Relaxed structures: SrCaSn

The outermost plane of Ca on both faces of a (110) film of SrCaSn was replaced by Mg, Eu or Pb. The film has 12 atoms in its cell. They relaxed, at the in-plane lattice that an earlier step gave it.

A (110) film of SrCaSn, about 11 Å thick, relaxed in PBEsol (VASP):
12
Lattice="7.7039 0 0 0 5.4474 0 0 0 21.1703" pbc="T T F"
Sr 3.876 2.724 6.388
Sn 5.807 0 6.597
Ca 7.442 2.724 6.782
Sn 1.986 2.724 9.123
Ca 3.929 0 9.166
Sr 0.072 0 9.318
Sr 3.924 2.724 11.853
Sn 5.838 0 12.047
Ca 0.077 2.724 12.004
Ca 3.591 0 14.388
Sn 1.955 2.724 14.573
Sr 0.024 0 14.782

A (110) film of SrCaSn, about 11 Å thick, with Mg for the outermost Ca, relaxed in PBEsol (VASP):
12
Lattice="7.7039 0 0 0 5.4474 0 0 0 21.3944" pbc="T T F"
Sr 3.941 2.724 6.51
Sn 5.872 0 6.773
Mg 7.303 2.724 7.315
Sn 1.967 2.724 9.225
Ca 3.931 0 9.313
Sr 0.097 0 9.442
Sr 3.949 2.724 11.952
Ca 0.079 2.724 12.082
Sn 5.819 0 12.169
Mg 3.451 0 14.079
Sn 2.02 2.724 14.621
Sr 0.089 0 14.884

A (110) film of SrCaSn, about 11 Å thick, with Pb for the outermost Ca, relaxed in PBEsol (VASP):
12
Lattice="7.7039 0 0 0 5.4474 0 0 0 21.3944" pbc="T T F"
Sr 3.886 2.724 6.561
Sn 5.819 0 6.702
Pb 7.648 2.724 6.672
Ca 3.856 0 9.344
Sn 1.914 2.724 9.28
Sr 7.693 0 9.371
Sr 3.841 2.724 12.023
Sn 5.766 0 12.115
Ca 0.004 2.724 12.05
Pb 3.796 0 14.723
Sn 1.967 2.724 14.693
Sr 0.034 0 14.833
